Relaxed structures: BeCd2Zn5Te8

One point defect at a time was put into BeCd2Zn5Te8: Zn vacancy (site 3 of 5); Zn vacancy (site 5 of 5); Te vacancy (site 6 of 8). The perfect cell has 48 atoms. Its lattice was held, and the atoms relaxed.

BeCd2Zn5Te8 (R3m), relaxed in r2SCAN:
{"group": "R3m", "cell": {"a": 4.353, "c": 86.083}, "sites": [["Be", "3a", 0, 0, 0.5629], ["Cd", "3a", 0, 0, 0.6856], ["Cd", "3a", 0, 0, 0.8135], ["Te", "3a", 0, 0, 0.0326], ["Te", "3a", 0, 0, 0.1605], ["Te", "3a", 0, 0, 0.2788], ["Te", "3a", 0, 0, 0.4067], ["Te", "3a", 0, 0, 0.5345], ["Te", "3a", 0, 0, 0.653], ["Te", "3a", 0, 0, 0.7809], ["Te", "3a", 0, 0, 0.9045], ["Zn", "3a", 0, 0, 0.0632], ["Zn", "3a", 0, 0, 0.1911], ["Zn", "3a", 0, 0, 0.3095], ["Zn", "3a", 0, 0, 0.4374], ["Zn", "3a", 0, 0, 0.9353]]}

BeCd2Zn5Te8 (R3m), relaxed in r2SCAN+rVV10:
{"group": "R3m", "cell": {"a": 4.327, "c": 85.676}, "sites": [["Be", "3a", 0, 0, 0.563], ["Cd", "3a", 0, 0, 0.6856], ["Cd", "3a", 0, 0, 0.8135], ["Te", "3a", 0, 0, 0.0327], ["Te", "3a", 0, 0, 0.1605], ["Te", "3a", 0, 0, 0.2788], ["Te", "3a", 0, 0, 0.4067], ["Te", "3a", 0, 0, 0.5346], ["Te", "3a", 0, 0, 0.653], ["Te", "3a", 0, 0, 0.7808], ["Te", "3a", 0, 0, 0.9045], ["Zn", "3a", 0, 0, 0.0633], ["Zn", "3a", 0, 0, 0.1911], ["Zn", "3a", 0, 0, 0.3095], ["Zn", "3a", 0, 0, 0.4373], ["Zn", "3a", 0, 0, 0.9353]]}

A neutral Zn vacancy (site 3 of 5) in BeCd2Zn5Te8 (R3m), 48-atom cell, relaxed in r2SCAN:
47
Lattice="0 -7.5393 0 -6.5292 -3.7696 0 2.1764 -1.2566 -28.6942" pbc="T T T"
Cd -4.352 -7.538 -27.077
Cd 0.001 -7.54 -27.077
Cd -2.177 -3.771 -27.077
Te -2.176 -8.797 -25.884
Te -4.352 -5.027 -25.881
Te 0.001 -5.026 -25.884
Zn -2.174 -8.798 -23.235
Zn -4.35 -5.028 -23.23
Zn 0.003 -5.028 -23.235
Te -4.35 -10.052 -22.363
Te -2.172 -6.285 -22.363
Te 0.001 -2.516 -22.363
Zn -4.35 -10.057 -19.701
Zn -2.175 -6.283 -19.701
Zn 0.005 -2.513 -19.701
Te -4.35 -7.539 -18.828
Te 0.005 -7.542 -18.826
Te -2.175 -3.773 -18.828
Cd 0.113 -7.605 -15.986
Cd -4.351 -7.41 -15.988
Cd -2.288 -3.835 -15.988
Te -2.176 -8.797 -14.866
Te 0.001 -5.026 -14.866
Te -4.351 -5.027 -14.587
Zn -2.179 -8.795 -12.165
Zn -0.002 -5.025 -12.165
Te -4.355 -10.129 -11.424
Te -2.246 -6.243 -11.425
Te 0.065 -2.472 -11.424
Be -4.355 -10.045 -9.011
Be -2.174 -6.284 -9.011
Be -0.008 -2.515 -9.011
Te -4.355 -7.536 -8.265
Te -0.001 -7.538 -8.264
Te -2.18 -3.769 -8.265
Zn -4.355 -7.54 -5.627
Zn -0.004 -7.537 -5.626
Zn -2.177 -3.767 -5.627
Te -2.179 -8.795 -4.729
Te -4.355 -5.025 -4.734
Te -0.002 -5.025 -4.729
Zn -2.178 -8.795 -2.089
Zn -4.354 -5.025 -2.091
Zn -0.001 -5.025 -2.089
Te -4.354 -10.052 -1.199
Te -2.178 -6.282 -1.199
Te -0.001 -2.512 -1.199

A neutral Zn vacancy (site 3 of 5) in BeCd2Zn5Te8 (R3m), 48-atom cell, relaxed in PBEsol:
47
Lattice="0 -7.4742 0 -6.4729 -3.7371 0 2.1576 -1.2457 -28.4335" pbc="T T T"
Cd -4.314 -7.472 -26.837
Cd 0.001 -7.475 -26.837
Cd -2.159 -3.74 -26.837
Te -2.157 -8.721 -25.649
Te -4.316 -4.983 -25.642
Te 0.001 -4.983 -25.649
Zn -2.157 -8.72 -23.015
Zn -4.315 -4.983 -23.006
Zn 0.001 -4.983 -23.015
Te -4.314 -9.963 -22.142
Te -2.154 -6.231 -22.142
Te -0.002 -2.494 -22.142
Zn -4.315 -9.966 -19.494
Zn -2.157 -6.229 -19.495
Zn 0.001 -2.491 -19.494
Te -4.315 -7.468 -18.624
Te 0.006 -7.478 -18.623
Te -2.163 -3.741 -18.624
Cd 0.132 -7.55 -15.807
Cd -4.316 -7.32 -15.807
Cd -2.292 -3.813 -15.807
Te -2.159 -8.719 -14.727
Te -0.001 -4.982 -14.727
Te -4.316 -4.982 -14.352
Zn -2.16 -8.719 -12.049
Zn -0.002 -4.981 -12.049
Te -4.317 -10.085 -11.354
Te -2.263 -6.168 -11.354
Te 0.103 -2.43 -11.354
Be -4.316 -9.967 -8.946
Be -2.16 -6.227 -8.947
Be 0.001 -2.49 -8.946
Te -4.316 -7.478 -8.228
Te -0.004 -7.472 -8.228
Te -2.155 -3.735 -8.228
Zn -4.315 -7.478 -5.604
Zn -0.003 -7.472 -5.603
Zn -2.154 -3.735 -5.604
Te -2.157 -8.72 -4.705
Te -4.315 -4.983 -4.715
Te 0.001 -4.983 -4.705
Zn -2.157 -8.721 -2.081
Zn -4.314 -4.983 -2.088
Zn 0.001 -4.983 -2.081
Te -4.314 -9.968 -1.195
Te -2.157 -6.229 -1.195
Te 0.002 -2.491 -1.195

A neutral Zn vacancy (site 3 of 5) in BeCd2Zn5Te8 (R3m), 48-atom cell, relaxed in r2SCAN+rVV10:
47
Lattice="0 -7.4951 0 -6.491 -3.7476 0 2.1637 -1.2492 -28.5588" pbc="T T T"
Cd -4.326 -7.493 -26.955
Cd 0.001 -7.495 -26.955
Cd -2.165 -3.75 -26.955
Te -2.163 -8.746 -25.756
Te -4.328 -4.997 -25.75
Te 0.001 -4.997 -25.756
Zn -2.163 -8.745 -23.12
Zn -4.327 -4.997 -23.112
Zn 0.001 -4.997 -23.12
Te -4.326 -9.991 -22.248
Te -2.161 -6.248 -22.249
Te -0.001 -2.5 -22.248
Zn -4.326 -9.996 -19.599
Zn -2.165 -6.245 -19.599
Zn 0.003 -2.498 -19.599
Te -4.326 -7.492 -18.727
Te 0.004 -7.498 -18.727
Te -2.166 -3.75 -18.727
Cd 0.126 -7.568 -15.904
Cd -4.328 -7.347 -15.904
Cd -2.292 -3.821 -15.904
Te -2.164 -8.744 -14.798
Te -0.001 -4.996 -14.798
Te -4.328 -4.996 -14.462
Zn -2.165 -8.744 -12.112
Zn -0.001 -4.996 -12.112
Te -4.329 -10.094 -11.387
Te -2.253 -6.194 -11.388
Te 0.086 -2.447 -11.387
Be -4.328 -9.993 -8.975
Be -2.164 -6.246 -8.976
Be -0.001 -2.498 -8.975
Te -4.328 -7.496 -8.237
Te -0.002 -7.494 -8.236
Te -2.163 -3.746 -8.237
Zn -4.328 -7.498 -5.609
Zn -0.003 -7.493 -5.609
Zn -2.161 -3.746 -5.609
Te -2.164 -8.744 -4.711
Te -4.327 -4.997 -4.72
Te 0 -4.997 -4.711
Zn -2.163 -8.745 -2.084
Zn -4.327 -4.997 -2.089
Zn 0.001 -4.997 -2.084
Te -4.327 -9.995 -1.196
Te -2.164 -6.246 -1.196
Te 0.002 -2.498 -1.196

A neutral Zn vacancy (site 5 of 5) in BeCd2Zn5Te8 (R3m), 48-atom cell, relaxed in r2SCAN:
47
Lattice="0 -7.5393 0 -6.5292 -3.7696 0 2.1764 -1.2566 -28.6942" pbc="T T T"
Cd -4.373 -7.551 -27.201
Cd 0.02 -7.551 -27.201
Cd -2.176 -3.746 -27.201
Te -2.176 -8.78 -25.947
Te -4.338 -5.035 -25.947
Te -0.014 -5.034 -25.947
Zn -2.176 -8.799 -23.313
Zn -4.355 -5.025 -23.313
Zn 0.003 -5.025 -23.313
Te -4.352 -10.053 -22.418
Te -2.176 -6.283 -22.422
Te 0 -2.513 -22.418
Zn -4.353 -10.052 -19.769
Zn -2.177 -6.282 -19.773
Zn 0 -2.513 -19.769
Te -4.353 -7.539 -18.876
Te -0.001 -7.539 -18.876
Te -2.177 -3.77 -18.876
Cd -4.353 -7.538 -16.052
Cd -0.001 -7.539 -16.052
Cd -2.178 -3.77 -16.052
Te -2.177 -8.796 -14.859
Te -4.354 -5.026 -14.858
Te 0 -5.026 -14.859
Zn -2.177 -8.796 -12.211
Zn -4.353 -5.026 -12.209
Zn 0 -5.026 -12.211
Te -4.353 -10.051 -11.331
Te -2.175 -6.283 -11.331
Te -0.001 -2.514 -11.331
Be -4.353 -10.058 -8.867
Be -2.181 -6.28 -8.867
Be 0.005 -2.51 -8.867
Te -4.352 -7.533 -8.167
Te 0.005 -7.542 -8.167
Te -2.181 -3.773 -8.167
Zn 0.042 -7.563 -5.474
Zn -4.353 -7.491 -5.474
Zn -2.218 -3.794 -5.474
Te -2.176 -8.796 -4.664
Te 0 -5.026 -4.664
Te -4.353 -5.026 -4.57
Zn -2.177 -8.796 -1.958
Zn 0 -5.026 -1.958
Te -4.353 -10.158 -1.272
Te -2.267 -6.231 -1.272
Te 0.091 -2.46 -1.272

A neutral Zn vacancy (site 5 of 5) in BeCd2Zn5Te8 (R3m), 48-atom cell, relaxed in PBEsol:
47
Lattice="0 -7.4742 0 -6.4729 -3.7371 0 2.1576 -1.2457 -28.4335" pbc="T T T"
Cd -4.332 -7.486 -26.986
Cd 0.02 -7.486 -26.985
Cd -2.156 -3.717 -26.986
Te -2.156 -8.706 -25.737
Te -4.3 -4.991 -25.737
Te -0.011 -4.991 -25.737
Zn -2.157 -8.724 -23.12
Zn -4.318 -4.981 -23.12
Zn 0.003 -4.981 -23.12
Te -4.315 -9.966 -22.227
Te -2.157 -6.229 -22.232
Te 0 -2.492 -22.227
Zn -4.315 -9.966 -19.593
Zn -2.157 -6.229 -19.598
Zn 0 -2.492 -19.593
Te -4.314 -7.474 -18.704
Te 0 -7.474 -18.704
Te -2.157 -3.738 -18.704
Cd -4.317 -7.471 -15.905
Cd -0.001 -7.473 -15.905
Cd -2.161 -3.737 -15.905
Te -2.159 -8.719 -14.721
Te -4.317 -4.982 -14.717
Te -0.001 -4.982 -14.721
Zn -2.159 -8.719 -12.09
Zn -4.317 -4.982 -12.084
Zn -0.001 -4.982 -12.09
Te -4.316 -9.963 -11.21
Te -2.157 -6.229 -11.21
Te -0.003 -2.492 -11.21
Be -4.316 -9.968 -8.762
Be -2.161 -6.227 -8.762
Be 0.002 -2.489 -8.762
Te -4.316 -7.465 -8.082
Te 0.006 -7.478 -8.082
Te -2.165 -3.741 -8.082
Zn 0.053 -7.505 -5.409
Zn -4.316 -7.413 -5.409
Zn -2.211 -3.768 -5.409
Te -2.158 -8.72 -4.614
Te 0 -4.983 -4.614
Te -4.316 -4.983 -4.448
Zn -2.156 -8.721 -1.925
Zn 0.002 -4.983 -1.925
Te -6.337 -6.152 -1.295
Te -2.289 -6.152 -1.294
Te -4.314 -2.647 -1.295

A neutral Zn vacancy (site 5 of 5) in BeCd2Zn5Te8 (R3m), 48-atom cell, relaxed in r2SCAN+rVV10:
47
Lattice="0 -7.4951 0 -6.491 -3.7476 0 2.1637 -1.2492 -28.5588" pbc="T T T"
Cd -4.346 -7.507 -27.093
Cd 0.019 -7.506 -27.092
Cd -2.163 -3.726 -27.093
Te -2.163 -8.73 -25.833
Te -4.314 -5.005 -25.833
Te -0.012 -5.004 -25.833
Zn -2.163 -8.748 -23.212
Zn -4.33 -4.995 -23.212
Zn 0.003 -4.995 -23.212
Te -4.327 -9.994 -22.318
Te -2.163 -6.246 -22.323
Te 0 -2.499 -22.318
Zn -4.327 -9.994 -19.681
Zn -2.164 -6.246 -19.686
Zn 0 -2.498 -19.681
Te -4.327 -7.495 -18.79
Te 0 -7.495 -18.79
Te -2.164 -3.748 -18.79
Cd -4.328 -7.493 -15.982
Cd -0.001 -7.494 -15.982
Cd -2.166 -3.748 -15.982
Te -2.165 -8.744 -14.784
Te -4.329 -4.996 -14.781
Te -0.001 -4.996 -14.784
Zn -2.164 -8.744 -12.149
Zn -4.328 -4.996 -12.145
Zn -0.001 -4.996 -12.149
Te -4.328 -9.991 -11.27
Te -2.163 -6.246 -11.27
Te -0.002 -2.499 -11.27
Be -4.328 -9.998 -8.811
Be -2.168 -6.244 -8.811
Be 0.003 -2.496 -8.811
Te -4.327 -7.488 -8.117
Te 0.006 -7.499 -8.117
Te -2.17 -3.751 -8.117
Zn 0.047 -7.522 -5.437
Zn -4.327 -7.442 -5.437
Zn -2.21 -3.775 -5.437
Te -2.163 -8.745 -4.637
Te 0 -4.997 -4.637
Te -4.327 -4.997 -4.508
Zn -2.163 -8.745 -1.942
Zn 0.001 -4.997 -1.942
Te -6.373 -6.179 -1.285
Te -2.279 -6.179 -1.285
Te -4.327 -2.634 -1.285

A neutral Te vacancy (site 6 of 8) in BeCd2Zn5Te8 (R3m), 48-atom cell, relaxed in r2SCAN:
47
Lattice="0 -7.5393 0 -6.5292 -3.7696 0 2.1764 -1.2566 -28.6942" pbc="T T T"
Cd -4.338 -7.532 -27.127
Cd 0.031 -7.519 -27.084
Cd -2.165 -3.757 -27.127
Te -2.162 -8.785 -25.91
Te -4.328 -5.025 -25.898
Te 0.011 -5.002 -25.897
Zn -2.187 -8.799 -23.278
Zn -4.359 -5.032 -23.269
Zn -0.011 -5.027 -23.267
Te -4.365 -10.057 -22.373
Te -2.188 -6.29 -22.365
Te -0.013 -2.514 -22.37
Zn -4.383 -10.068 -19.735
Zn -2.208 -6.3 -19.725
Zn -0.032 -2.527 -19.733
Te -4.393 -7.56 -18.819
Te -0.031 -7.555 -18.821
Te -2.209 -3.786 -18.822
Cd -4.453 -7.595 -16.009
Cd -0.067 -7.564 -16.01
Cd -2.234 -3.811 -16.012
Te -2.254 -8.824 -14.821
Te -4.418 -5.076 -14.821
Te -0.093 -5.076 -14.756
Zn -2.265 -8.809 -12.201
Zn -4.411 -5.092 -12.2
Zn -0.226 -5.154 -12.112
Te -4.457 -10.093 -11.341
Te -0.089 -2.578 -11.341
Te -2.348 -6.379 -11.1
Be -4.374 -10.819 -9.092
Be -0.678 -2.143 -9.092
Be -2.142 -6.26 -8.576
Te 0.031 -7.603 -8.111
Te -2.219 -3.706 -8.111
Zn -3.241 -6.894 -6.636
Zn 0.115 -7.479 -5.309
Zn -2.069 -3.696 -5.309
Te 0.211 -4.901 -4.851
Te -2.15 -8.671 -4.746
Te -4.234 -5.061 -4.746
Zn 0.068 -4.984 -2.23
Zn -2.149 -8.725 -2.094
Zn -4.281 -5.034 -2.094
Te -4.314 -10.03 -1.243
Te -2.09 -6.23 -1.2
Te 0.036 -2.487 -1.243

A neutral Te vacancy (site 6 of 8) in BeCd2Zn5Te8 (R3m), 48-atom cell, relaxed in PBEsol:
47
Lattice="0 -7.4742 0 -6.4729 -3.7371 0 2.1576 -1.2457 -28.4335" pbc="T T T"
Cd -4.295 -7.464 -26.883
Cd -2.14 -3.72 -26.884
Cd 0.041 -7.447 -26.846
Te -2.134 -8.704 -25.685
Te -4.284 -4.978 -25.67
Te 0.017 -4.954 -25.668
Zn -2.163 -8.72 -23.071
Zn -4.316 -4.986 -23.058
Zn -0.007 -4.981 -23.056
Te -4.321 -9.967 -22.172
Te -2.164 -6.233 -22.162
Te -0.008 -2.49 -22.169
Zn -4.343 -9.98 -19.551
Zn -2.187 -6.245 -19.539
Zn -0.03 -2.504 -19.548
Te -4.353 -7.493 -18.644
Te -0.028 -7.489 -18.645
Te -2.188 -3.752 -18.647
Cd -4.414 -7.529 -15.86
Cd -0.066 -7.501 -15.862
Cd -2.217 -3.777 -15.864
Te -2.235 -8.748 -14.685
Te -4.38 -5.032 -14.685
Te -0.092 -5.032 -14.625
Zn -2.243 -8.737 -12.081
Zn -4.375 -5.044 -12.081
Zn -0.229 -5.112 -12.003
Te -4.422 -10.001 -11.234
Te -0.086 -2.562 -11.234
Te -2.331 -6.326 -10.991
Be -4.348 -10.743 -9.004
Be -0.692 -2.127 -9.004
Be -2.11 -6.198 -8.511
Te 0.004 -7.528 -8.024
Te -2.205 -3.702 -8.024
Zn -3.224 -6.841 -6.59
Zn 0.102 -7.41 -5.257
Zn -2.054 -3.677 -5.257
Te 0.238 -4.842 -4.824
Te -2.156 -8.597 -4.707
Te -4.21 -5.038 -4.706
Zn 0.071 -4.939 -2.218
Zn -2.131 -8.651 -2.073
Zn -4.245 -4.99 -2.073
Te -4.279 -9.944 -1.234
Te -2.066 -6.173 -1.196
Te 0.034 -2.467 -1.233

A neutral Te vacancy (site 6 of 8) in BeCd2Zn5Te8 (R3m), 48-atom cell, relaxed in r2SCAN+rVV10:
47
Lattice="0 -7.4951 0 -6.491 -3.7476 0 2.1637 -1.2492 -28.5588" pbc="T T T"
Cd -4.31 -7.487 -27.006
Cd 0.039 -7.47 -26.97
Cd -2.149 -3.732 -27.007
Te -2.143 -8.729 -25.792
Te -4.299 -4.994 -25.776
Te 0.014 -4.97 -25.774
Zn -2.172 -8.746 -23.172
Zn -4.332 -5.001 -23.16
Zn -0.01 -4.996 -23.157
Te -4.336 -9.996 -22.269
Te -2.173 -6.253 -22.26
Te -0.011 -2.498 -22.265
Zn -4.356 -10.008 -19.644
Zn -2.194 -6.263 -19.632
Zn -0.03 -2.511 -19.64
Te -4.366 -7.515 -18.73
Te -0.029 -7.51 -18.733
Te -2.194 -3.763 -18.734
Cd -4.431 -7.553 -15.935
Cd -0.068 -7.519 -15.939
Cd -2.221 -3.791 -15.941
Te -2.242 -8.774 -14.748
Te -4.394 -5.046 -14.747
Te -0.094 -5.048 -14.677
Zn -2.252 -8.762 -12.139
Zn -4.389 -5.06 -12.139
Zn -0.23 -5.126 -12.046
Te -4.434 -10.031 -11.28
Te -0.088 -2.568 -11.279
Te -2.342 -6.346 -11.044
Be -4.359 -10.74 -9.029
Be -0.665 -2.148 -9.029
Be -2.168 -6.246 -8.534
Te 0.012 -7.554 -8.057
Te -2.212 -3.703 -8.057
Zn -3.294 -6.895 -6.612
Zn 0.119 -7.427 -5.282
Zn -2.048 -3.674 -5.282
Te 0.245 -4.852 -4.854
Te -2.143 -8.613 -4.723
Te -4.206 -5.04 -4.723
Zn 0.088 -4.943 -2.239
Zn -2.131 -8.667 -2.086
Zn -4.247 -5.003 -2.086
Te -4.281 -9.968 -1.243
Te -2.059 -6.183 -1.205
Te 0.043 -2.467 -1.242
